Relaxed structures: NbIrCo

A uniaxial stress strained NbIrCo along [11-20]. Positive strain is tensile. The atoms and the rest of the lattice relaxed, so that the only stress is the imposed one.

NbIrCo (P63/mmc), relaxed in LDA (VASP):
{"group": "P6_3/mmc", "cell": {"a": 4.206, "c": 5.295}, "sites": [["Co", "2d", "1/3", "2/3", 0.75], ["Ir", "2a", 0, 0, 0], ["Nb", "2c", "1/3", "2/3", 0.25]]}

NbIrCo (P63/mmc), relaxed in MS-PBEl (VASP):
{"group": "P6_3/mmc", "cell": {"a": 4.223, "c": 5.312}, "sites": [["Co", "2d", "1/3", "2/3", 0.75], ["Ir", "2a", 0, 0, 0], ["Nb", "2c", "1/3", "2/3", 0.25]]}

NbIrCo (P63/mmc), +1.2% uniaxial strain along [11-20], relaxed in r2SCAN (our DFT code):
{"group": "Cmcm", "cell": {"a": 4.283, "b": 7.294, "c": 5.333}, "sites": [["Co", "4c", 0, 0.3319, 0.25], ["Ir", "4a", 0, 0, 0], ["Nb", "4c", 0, 0.3339, 0.75]]}

NbIrCo (P63/mmc), +1.2% uniaxial strain along [11-20], relaxed in PBEsol (our DFT code):
{"group": "Cmcm", "cell": {"a": 4.267, "b": 7.266, "c": 5.3}, "sites": [["Co", "4c", 0, 0.3317, 0.25], ["Ir", "4a", 0, 0, 0], ["Nb", "4c", 0, 0.334, 0.75]]}

NbIrCo (P63/mmc), +1.2% uniaxial strain along [11-20], relaxed in MS-PBEl (VASP):
{"group": "Cmcm", "cell": {"a": 4.274, "b": 7.281, "c": 5.302}, "sites": [["Co", "4c", 0, 0.3318, 0.25], ["Ir", "4a", 0, 0, 0], ["Nb", "4c", 0, 0.3338, 0.75]]}

NbIrCo (P63/mmc), +1.2% uniaxial strain along [11-20], relaxed in HSE06 (our DFT code):
{"group": "Cmcm", "cell": {"a": 4.249, "b": 7.236, "c": 5.329}, "sites": [["Co", "4c", 0, 0.3318, 0.25], ["Ir", "4a", 0, 0, 0], ["Nb", "4c", 0, 0.3337, 0.75]]}

NbIrCo (P63/mmc), +1.2% uniaxial strain along [11-20], relaxed in LDA (SIESTA):
{"group": "Cmcm", "cell": {"a": 4.236, "b": 7.217, "c": 5.27}, "sites": [["Co", "4c", 0, 0.3319, 0.25], ["Ir", "4a", 0, 0, 0], ["Nb", "4c", 0, 0.3339, 0.75]]}

NbIrCo (P63/mmc), +2.4% uniaxial strain along [11-20], relaxed in r2SCAN (our DFT code):
{"group": "Cmcm", "cell": {"a": 4.333, "b": 7.261, "c": 5.323}, "sites": [["Co", "4c", 0, 0.3306, 0.25], ["Ir", "4a", 0, 0, 0], ["Nb", "4c", 0, 0.3344, 0.75]]}

NbIrCo (P63/mmc), +2.4% uniaxial strain along [11-20], relaxed in PBEsol (our DFT code):
{"group": "Cmcm", "cell": {"a": 4.318, "b": 7.232, "c": 5.291}, "sites": [["Co", "4c", 0, 0.3303, 0.25], ["Ir", "4a", 0, 0, 0], ["Nb", "4c", 0, 0.3345, 0.75]]}

NbIrCo (P63/mmc), +2.4% uniaxial strain along [11-20], relaxed in MS-PBEl (VASP):
{"group": "Cmcm", "cell": {"a": 4.325, "b": 7.248, "c": 5.292}, "sites": [["Co", "4c", 0, 0.3302, 0.25], ["Ir", "4a", 0, 0, 0], ["Nb", "4c", 0, 0.3343, 0.75]]}

NbIrCo (P63/mmc), +2.4% uniaxial strain along [11-20], relaxed in HSE06 (our DFT code):
{"group": "Cmcm", "cell": {"a": 4.299, "b": 7.204, "c": 5.318}, "sites": [["Co", "4c", 0, 0.3305, 0.25], ["Ir", "4a", 0, 0, 0], ["Nb", "4c", 0, 0.3341, 0.75]]}

NbIrCo (P63/mmc), +2.4% uniaxial strain along [11-20], relaxed in LDA (SIESTA):
{"group": "Cmcm", "cell": {"a": 4.286, "b": 7.185, "c": 5.26}, "sites": [["Co", "4c", 0, 0.3307, 0.25], ["Ir", "4a", 0, 0, 0], ["Nb", "4c", 0, 0.3344, 0.75]]}

NbIrCo (P63/mmc), +3.6% uniaxial strain along [11-20], relaxed in r2SCAN (our DFT code):
{"group": "Cmcm", "cell": {"a": 4.384, "b": 7.23, "c": 5.312}, "sites": [["Co", "4c", 0, 0.3294, 0.25], ["Ir", "4a", 0, 0, 0], ["Nb", "4c", 0, 0.3348, 0.75]]}

NbIrCo (P63/mmc), +3.6% uniaxial strain along [11-20], relaxed in PBEsol (our DFT code):
{"group": "Cmcm", "cell": {"a": 4.368, "b": 7.201, "c": 5.281}, "sites": [["Co", "4c", 0, 0.3291, 0.25], ["Ir", "4a", 0, 0, 0], ["Nb", "4c", 0, 0.335, 0.75]]}

NbIrCo (P63/mmc), +3.6% uniaxial strain along [11-20], relaxed in LDA (VASP):
{"group": "Cmcm", "cell": {"a": 4.358, "b": 7.179, "c": 5.266}, "sites": [["Co", "4c", 0, 0.3282, 0.25], ["Ir", "4a", 0, 0, 0], ["Nb", "4c", 0, 0.3354, 0.75]]}

NbIrCo (P63/mmc), +3.6% uniaxial strain along [11-20], relaxed in MS-PBEl (VASP):
{"group": "Cmcm", "cell": {"a": 4.375, "b": 7.217, "c": 5.283}, "sites": [["Co", "4c", 0, 0.3284, 0.25], ["Ir", "4a", 0, 0, 0], ["Nb", "4c", 0, 0.335, 0.75]]}

NbIrCo (P63/mmc), +3.6% uniaxial strain along [11-20], relaxed in HSE06 (our DFT code):
{"group": "Cmcm", "cell": {"a": 4.35, "b": 7.175, "c": 5.307}, "sites": [["Co", "4c", 0, 0.3291, 0.25], ["Ir", "4a", 0, 0, 0], ["Nb", "4c", 0, 0.3345, 0.75]]}

NbIrCo (P63/mmc), +3.6% uniaxial strain along [11-20], other dimensions held, relaxed in r2SCAN (our DFT code):
{"group": "Cmcm", "cell": {"a": 4.384, "b": 7.33, "c": 5.344}, "sites": [["Co", "4c", 0, 0.3302, 0.25], ["Ir", "4a", 0, 0, 0], ["Nb", "4c", 0, 0.3345, 0.75]]}

NbIrCo (P63/mmc), +3.6% uniaxial strain along [11-20], other dimensions held, relaxed in PBEsol (our DFT code):
{"group": "Cmcm", "cell": {"a": 4.368, "b": 7.303, "c": 5.31}, "sites": [["Co", "4c", 0, 0.3299, 0.25], ["Ir", "4a", 0, 0, 0], ["Nb", "4c", 0, 0.3346, 0.75]]}

NbIrCo (P63/mmc), +3.6% uniaxial strain along [11-20], other dimensions held, relaxed in MS-PBEl (VASP):
{"group": "Cmcm", "cell": {"a": 4.375, "b": 7.315, "c": 5.312}, "sites": [["Co", "4c", 0, 0.3296, 0.25], ["Ir", "4a", 0, 0, 0], ["Nb", "4c", 0, 0.3345, 0.75]]}

NbIrCo (P63/mmc), +3.6% uniaxial strain along [11-20], other dimensions held, relaxed in HSE06 (our DFT code):
{"group": "Cmcm", "cell": {"a": 4.35, "b": 7.272, "c": 5.34}, "sites": [["Co", "4c", 0, 0.3299, 0.25], ["Ir", "4a", 0, 0, 0], ["Nb", "4c", 0, 0.3342, 0.75]]}

NbIrCo (P63/mmc), +3.6% uniaxial strain along [11-20], other dimensions held, relaxed in LDA (SIESTA):
{"group": "Cmcm", "cell": {"a": 4.337, "b": 7.25, "c": 5.281}, "sites": [["Co", "4c", 0, 0.3302, 0.25], ["Ir", "4a", 0, 0, 0], ["Nb", "4c", 0, 0.3345, 0.75]]}
